Relaxed structures: CrRu3

Films of CrRu3 with (11-20) faces were cut to different thicknesses. Each has the bulk's composition, and bare surfaces. The in-plane lattice was held at the bulk's, and all atoms relaxed.

CrRu3 (P-6m2), relaxed in r2SCAN:
{"group": "P-6m2", "cell": {"a": 2.678, "c": 8.409}, "sites": [["Cr", "1a", 0, 0, 0], ["Ru", "1b", 0, 0, 0.5], ["Ru", "2h", "1/3", "2/3", 0.2428]]}

CrRu3 (P-6m2), relaxed in PBEsol:
{"group": "P-6m2", "cell": {"a": 2.665, "c": 8.382}, "sites": [["Cr", "1a", 0, 0, 0], ["Ru", "1b", 0, 0, 0.5], ["Ru", "2h", "1/3", "2/3", 0.2432]]}

CrRu3 (P-6m2), relaxed in r2SCAN+rVV10:
{"group": "P-6m2", "cell": {"a": 2.671, "c": 8.39}, "sites": [["Cr", "1a", 0, 0, 0], ["Ru", "1b", 0, 0, 0.5], ["Ru", "2h", "1/3", "2/3", 0.2429]]}

The (11-20) surface of CrRu3 (P-6m2), 4.0 Å film, relaxed in r2SCAN:
12
Lattice="8.4094 0 0 0 4.6379 0 0 0 15.6652" pbc="T T F"
Ru 2.035 0.891 6.578
Ru 6.374 0.891 6.578
Ru 4.205 2.172 6.648
Cr 0 2.157 6.684
Cr 0 0.093 7.833
Ru 1.922 3.206 7.833
Ru 6.488 3.206 7.833
Ru 4.205 4.459 7.833
Cr 0 2.157 8.982
Ru 4.205 2.172 9.017
Ru 2.035 0.891 9.087
Ru 6.374 0.891 9.087

The (11-20) surface of CrRu3 (P-6m2), 4.0 Å film, relaxed in PBEsol:
12
Lattice="8.3821 0 0 0 4.6161 0 0 0 15.6652" pbc="T T F"
Ru 2.034 0.877 6.584
Ru 6.348 0.877 6.584
Ru 4.191 2.177 6.646
Cr 0 2.154 6.686
Cr 0 0.087 7.833
Ru 1.932 3.181 7.833
Ru 6.45 3.181 7.833
Ru 4.191 4.459 7.833
Cr 0 2.154 8.979
Ru 4.191 2.177 9.019
Ru 2.034 0.877 9.081
Ru 6.348 0.877 9.081

The (11-20) surface of CrRu3 (P-6m2), 4.0 Å film, relaxed in r2SCAN+rVV10:
12
Lattice="8.3897 0 0 0 4.626 0 0 0 15.6652" pbc="T T F"
Ru 2.031 0.884 6.578
Ru 6.359 0.884 6.578
Ru 4.195 2.171 6.646
Cr 0 2.158 6.682
Cr 0 0.096 7.833
Ru 1.921 3.195 7.833
Ru 6.469 3.195 7.833
Ru 4.195 4.452 7.833
Cr 0 2.158 8.983
Ru 4.195 2.171 9.019
Ru 2.031 0.884 9.087
Ru 6.359 0.884 9.087

The (11-20) surface of CrRu3 (P-6m2), 5.3 Å film, relaxed in r2SCAN:
16
Lattice="8.4094 0 0 0 4.6379 0 0 0 16.9977" pbc="T T F"
Ru 2.034 0.915 6.617
Ru 6.375 0.915 6.617
Ru 4.205 2.26 6.6
Cr 0 2.035 6.792
Ru 2.031 3.2 7.772
Ru 6.378 3.2 7.772
Ru 4.205 4.614 7.832
Cr 0 4.504 7.873
Cr 0 2.185 9.125
Ru 2.031 0.881 9.226
Ru 6.378 0.881 9.226
Ru 4.205 2.295 9.166
Cr 0 4.354 10.206
Ru 2.034 3.234 10.381
Ru 6.375 3.234 10.381
Ru 4.205 4.578 10.398

The (11-20) surface of CrRu3 (P-6m2), 5.3 Å film, relaxed in PBEsol:
16
Lattice="8.3821 0 0 0 4.6161 0 0 0 16.9977" pbc="T T F"
Ru 2.019 0.896 6.625
Ru 6.363 0.896 6.625
Ru 4.191 2.256 6.61
Cr 0 2.055 6.791
Ru 2.035 3.174 7.781
Ru 6.347 3.174 7.781
Ru 4.191 4.598 7.825
Cr 0 4.494 7.877
Cr 0 2.186 9.121
Ru 2.035 0.866 9.217
Ru 6.347 0.866 9.217
Ru 4.191 2.29 9.173
Cr 0 4.363 10.207
Ru 2.019 3.204 10.373
Ru 6.363 3.204 10.373
Ru 4.191 4.564 10.388

The (11-20) surface of CrRu3 (P-6m2), 5.3 Å film, relaxed in r2SCAN+rVV10:
16
Lattice="8.3897 0 0 0 4.626 0 0 0 16.9977" pbc="T T F"
Ru 2.033 0.906 6.613
Ru 6.357 0.906 6.613
Ru 4.195 2.259 6.597
Cr 0 2.035 6.785
Ru 2.025 3.188 7.776
Ru 6.365 3.188 7.776
Ru 4.195 4.602 7.838
Cr 0 4.504 7.875
Cr 0 2.191 9.123
Ru 2.025 0.875 9.221
Ru 6.365 0.875 9.221
Ru 4.195 2.289 9.16
Cr 0 4.348 10.212
Ru 2.033 3.219 10.385
Ru 6.357 3.219 10.385
Ru 4.195 4.572 10.401

The (11-20) surface of CrRu3 (P-6m2), 6.7 Å film, relaxed in r2SCAN:
20
Lattice="8.4094 0 0 0 4.6379 0 0 0 18.3303" pbc="T T F"
Ru 2.005 0.864 6.544
Ru 6.404 0.864 6.544
Ru 4.205 2.243 6.63
Cr 0 2.063 6.759
Ru 1.981 3.17 7.821
Ru 6.428 3.17 7.821
Ru 4.205 4.595 7.77
Cr 0 0 7.911
Ru 2.065 0.812 9.165
Ru 6.344 0.812 9.165
Cr 0 2.288 9.165
Ru 4.205 2.345 9.165
Cr 0 0 10.419
Ru 1.981 3.17 10.509
Ru 6.428 3.17 10.509
Ru 4.205 4.595 10.561
Cr 0 2.063 11.571
Ru 4.205 2.243 11.7
Ru 2.005 0.864 11.787
Ru 6.404 0.864 11.787

The (11-20) surface of CrRu3 (P-6m2), 6.7 Å film, relaxed in PBEsol:
20
Lattice="8.3821 0 0 0 4.6161 0 0 0 18.3303" pbc="T T F"
Ru 1.998 0.852 6.561
Ru 6.384 0.852 6.561
Ru 4.191 2.248 6.637
Cr 0 2.07 6.75
Ru 1.985 3.146 7.83
Ru 6.397 3.146 7.83
Ru 4.191 4.581 7.775
Cr 0 0 7.908
Ru 2.06 0.804 9.165
Ru 6.322 0.804 9.165
Cr 0 2.271 9.165
Ru 4.191 2.336 9.165
Cr 0 0 10.423
Ru 1.985 3.146 10.501
Ru 6.397 3.146 10.501
Ru 4.191 4.581 10.556
Cr 0 2.07 11.58
Ru 4.191 2.248 11.694
Ru 1.998 0.852 11.769
Ru 6.384 0.852 11.769

The (11-20) surface of CrRu3 (P-6m2), 6.7 Å film, relaxed in r2SCAN+rVV10:
20
Lattice="8.3897 0 0 0 4.626 0 0 0 18.3303" pbc="T T F"
Ru 2.001 0.855 6.546
Ru 6.388 0.855 6.546
Ru 4.195 2.243 6.629
Cr 0 2.068 6.759
Ru 1.979 3.159 7.824
Ru 6.411 3.159 7.824
Ru 4.195 4.586 7.775
Cr 0 0.004 7.912
Ru 2.06 0.807 9.165
Ru 6.329 0.807 9.165
Cr 0 2.283 9.165
Ru 4.195 2.339 9.165
Cr 0 0.004 10.419
Ru 1.979 3.159 10.506
Ru 6.411 3.159 10.506
Ru 4.195 4.586 10.556
Cr 0 2.068 11.572
Ru 4.195 2.243 11.701
Ru 2.001 0.855 11.784
Ru 6.388 0.855 11.784

The (11-20) surface of CrRu3 (P-6m2), 8.0 Å film, relaxed in r2SCAN:
24
Lattice="8.4094 0 0 0 4.6379 0 0 0 19.6629" pbc="T T F"
Ru 2.024 0.839 6.545
Ru 6.385 0.839 6.545
Ru 4.205 2.279 6.594
Cr 0 2.088 6.792
Ru 2.019 3.143 7.802
Ru 6.39 3.143 7.802
Ru 4.205 4.612 7.791
Cr 0 0.037 7.879
Ru 4.205 2.325 9.14
Ru 2.035 0.796 9.168
Ru 6.374 0.796 9.168
Cr 0 2.293 9.154
Ru 4.205 0.006 10.523
Ru 2.035 3.115 10.495
Ru 6.374 3.115 10.495
Cr 0 4.612 10.508
Cr 0 2.356 11.783
Ru 2.019 0.824 11.861
Ru 6.39 0.824 11.861
Ru 4.205 2.293 11.872
Cr 0 4.407 12.871
Ru 2.024 3.158 13.118
Ru 6.385 3.158 13.118
Ru 4.205 4.598 13.069

The (11-20) surface of CrRu3 (P-6m2), 8.0 Å film, relaxed in PBEsol:
24
Lattice="8.3821 0 0 0 4.6161 0 0 0 19.6629" pbc="T T F"
Ru 2.023 0.831 6.565
Ru 6.359 0.831 6.565
Ru 4.191 2.281 6.601
Cr 0 2.087 6.791
Ru 2.018 3.123 7.817
Ru 6.364 3.123 7.817
Ru 4.191 4.595 7.805
Cr 0 0.034 7.884
Ru 4.191 2.317 9.146
Ru 2.034 0.79 9.17
Ru 6.348 0.79 9.17
Cr 0 2.278 9.159
Ru 4.191 0.009 10.517
Ru 2.034 3.098 10.493
Ru 6.348 3.098 10.493
Cr 0 4.586 10.504
Ru 2.018 0.815 11.846
Ru 6.364 0.815 11.846
Cr 0 2.342 11.779
Ru 4.191 2.287 11.858
Cr 0 4.395 12.872
Ru 2.023 3.14 13.098
Ru 6.359 3.14 13.098
Ru 4.191 4.589 13.061

The (11-20) surface of CrRu3 (P-6m2), 8.0 Å film, relaxed in r2SCAN+rVV10:
24
Lattice="8.3897 0 0 0 4.626 0 0 0 19.6629" pbc="T T F"
Ru 2.02 0.832 6.549
Ru 6.369 0.832 6.549
Ru 4.195 2.278 6.595
Cr 0 2.088 6.794
Ru 2.015 3.133 7.808
Ru 6.375 3.133 7.808
Ru 4.195 4.602 7.797
Cr 0 0.038 7.884
Ru 4.195 2.321 9.142
Ru 2.032 0.793 9.168
Ru 6.357 0.793 9.168
Cr 0 2.289 9.157
Ru 4.195 0.008 10.521
Ru 2.032 3.106 10.495
Ru 6.357 3.106 10.495
Cr 0 4.602 10.506
Cr 0 2.351 11.779
Ru 2.015 0.82 11.855
Ru 6.375 0.82 11.855
Ru 4.195 2.289 11.866
Cr 0 4.401 12.869
Ru 2.02 3.145 13.114
Ru 6.369 3.145 13.114
Ru 4.195 4.592 13.068
